Relaxed structures: Mg2SSe

Biaxial strain was applied to Mg2SSe in the (0001) plane. Positive strain is tensile. Indices refer to the conventional cell of the ordered crystal (R-3m). On the cubic axes of the simpler crystal in which S and Se aren't told apart, (0001) is of the type {111}. The atoms and the rest of the lattice relaxed, so that the only stress is the imposed one.

Mg2SSe (R-3m), relaxed in HSE06 (VASP):
{"group": "R-3m", "cell": {"a": 3.763, "c": 18.437}, "sites": [["Mg", "6c", 0, 0, 0.2468], ["S", "3b", 0, 0, 0.5], ["Se", "3a", 0, 0, 0]]}

Mg2SSe (R-3m), relaxed in optB88-vdW (SIESTA):
{"group": "R-3m", "cell": {"a": 3.812, "c": 18.662}, "sites": [["Mg", "6c", 0, 0, 0.2468], ["S", "3b", 0, 0, 0.5], ["Se", "3a", 0, 0, 0]]}

Mg2SSe (R-3m), -1% biaxial strain in the (0001) plane, relaxed in r2SCAN (VASP):
{"group": "R-3m", "cell": {"a": 3.73, "c": 18.561}, "sites": [["Mg", "6c", 0, 0, 0.2468], ["S", "3b", 0, 0, 0.5], ["Se", "3a", 0, 0, 0]]}

Mg2SSe (R-3m), -1% biaxial strain in the (0001) plane, relaxed in PBEsol (VASP):
{"group": "R-3m", "cell": {"a": 3.719, "c": 18.522}, "sites": [["Mg", "6c", 0, 0, 0.2467], ["S", "3b", 0, 0, 0.5], ["Se", "3a", 0, 0, 0]]}

Mg2SSe (R-3m), -1% biaxial strain in the (0001) plane, relaxed in HSE06 (VASP):
{"group": "R-3m", "cell": {"a": 3.725, "c": 18.538}, "sites": [["Mg", "6c", 0, 0, 0.2468], ["S", "3b", 0, 0, 0.5], ["Se", "3a", 0, 0, 0]]}

Mg2SSe (R-3m), -1% biaxial strain in the (0001) plane, relaxed in optB88-vdW (SIESTA):
{"group": "R-3m", "cell": {"a": 3.774, "c": 18.763}, "sites": [["Mg", "6c", 0, 0, 0.2468], ["S", "3b", 0, 0, 0.5], ["Se", "3a", 0, 0, 0]]}

Mg2SSe (R-3m), -0.5% biaxial strain in the (0001) plane, relaxed in r2SCAN (VASP):
{"group": "R-3m", "cell": {"a": 3.749, "c": 18.514}, "sites": [["Mg", "6c", 0, 0, 0.2468], ["S", "3b", 0, 0, 0.5], ["Se", "3a", 0, 0, 0]]}

Mg2SSe (R-3m), -0.5% biaxial strain in the (0001) plane, relaxed in PBEsol (VASP):
{"group": "R-3m", "cell": {"a": 3.738, "c": 18.468}, "sites": [["Mg", "6c", 0, 0, 0.2467], ["S", "3b", 0, 0, 0.5], ["Se", "3a", 0, 0, 0]]}

Mg2SSe (R-3m), -0.5% biaxial strain in the (0001) plane, relaxed in HSE06 (VASP):
{"group": "R-3m", "cell": {"a": 3.744, "c": 18.487}, "sites": [["Mg", "6c", 0, 0, 0.2468], ["S", "3b", 0, 0, 0.5], ["Se", "3a", 0, 0, 0]]}

Mg2SSe (R-3m), -0.5% biaxial strain in the (0001) plane, relaxed in optB88-vdW (SIESTA):
{"group": "R-3m", "cell": {"a": 3.793, "c": 18.712}, "sites": [["Mg", "6c", 0, 0, 0.2468], ["S", "3b", 0, 0, 0.5], ["Se", "3a", 0, 0, 0]]}

Mg2SSe (R-3m), +0.5% biaxial strain in the (0001) plane, relaxed in r2SCAN (VASP):
{"group": "R-3m", "cell": {"a": 3.787, "c": 18.419}, "sites": [["Mg", "6c", 0, 0, 0.2468], ["S", "3b", 0, 0, 0.5], ["Se", "3a", 0, 0, 0]]}

Mg2SSe (R-3m), +0.5% biaxial strain in the (0001) plane, relaxed in PBEsol (VASP):
{"group": "R-3m", "cell": {"a": 3.776, "c": 18.361}, "sites": [["Mg", "6c", 0, 0, 0.2467], ["S", "3b", 0, 0, 0.5], ["Se", "3a", 0, 0, 0]]}

Mg2SSe (R-3m), +0.5% biaxial strain in the (0001) plane, relaxed in HSE06 (VASP):
{"group": "R-3m", "cell": {"a": 3.781, "c": 18.386}, "sites": [["Mg", "6c", 0, 0, 0.2468], ["S", "3b", 0, 0, 0.5], ["Se", "3a", 0, 0, 0]]}

Mg2SSe (R-3m), +0.5% biaxial strain in the (0001) plane, relaxed in optB88-vdW (SIESTA):
{"group": "R-3m", "cell": {"a": 3.832, "c": 18.613}, "sites": [["Mg", "6c", 0, 0, 0.2468], ["S", "3b", 0, 0, 0.5], ["Se", "3a", 0, 0, 0]]}

Mg2SSe (R-3m), +1% biaxial strain in the (0001) plane, relaxed in r2SCAN (VASP):
{"group": "R-3m", "cell": {"a": 3.806, "c": 18.373}, "sites": [["Mg", "6c", 0, 0, 0.2469], ["S", "3b", 0, 0, 0.5], ["Se", "3a", 0, 0, 0]]}

Mg2SSe (R-3m), +1% biaxial strain in the (0001) plane, relaxed in PBEsol (VASP):
{"group": "R-3m", "cell": {"a": 3.795, "c": 18.308}, "sites": [["Mg", "6c", 0, 0, 0.2467], ["S", "3b", 0, 0, 0.5], ["Se", "3a", 0, 0, 0]]}

Mg2SSe (R-3m), +1% biaxial strain in the (0001) plane, relaxed in HSE06 (VASP):
{"group": "R-3m", "cell": {"a": 3.8, "c": 18.336}, "sites": [["Mg", "6c", 0, 0, 0.2468], ["S", "3b", 0, 0, 0.5], ["Se", "3a", 0, 0, 0]]}

Mg2SSe (R-3m), +1% biaxial strain in the (0001) plane, relaxed in optB88-vdW (SIESTA):
{"group": "R-3m", "cell": {"a": 3.851, "c": 18.567}, "sites": [["Mg", "6c", 0, 0, 0.2468], ["S", "3b", 0, 0, 0.5], ["Se", "3a", 0, 0, 0]]}

Mg2SSe (R-3m), +1% biaxial strain in the (0001) plane, other dimensions held, relaxed in r2SCAN (VASP):
{"group": "R-3m", "cell": {"a": 3.806, "c": 18.467}, "sites": [["Mg", "6c", 0, 0, 0.2469], ["S", "3b", 0, 0, 0.5], ["Se", "3a", 0, 0, 0]]}

Mg2SSe (R-3m), +1% biaxial strain in the (0001) plane, other dimensions held, relaxed in PBEsol (VASP):
{"group": "R-3m", "cell": {"a": 3.795, "c": 18.414}, "sites": [["Mg", "6c", 0, 0, 0.2467], ["S", "3b", 0, 0, 0.5], ["Se", "3a", 0, 0, 0]]}

Mg2SSe (R-3m), +1% biaxial strain in the (0001) plane, other dimensions held, relaxed in HSE06 (VASP):
{"group": "R-3m", "cell": {"a": 3.8, "c": 18.437}, "sites": [["Mg", "6c", 0, 0, 0.2468], ["S", "3b", 0, 0, 0.5], ["Se", "3a", 0, 0, 0]]}

Mg2SSe (R-3m), +1% biaxial strain in the (0001) plane, other dimensions held, relaxed in optB88-vdW (SIESTA):
{"group": "R-3m", "cell": {"a": 3.851, "c": 18.663}, "sites": [["Mg", "6c", 0, 0, 0.2468], ["S", "3b", 0, 0, 0.5], ["Se", "3a", 0, 0, 0]]}
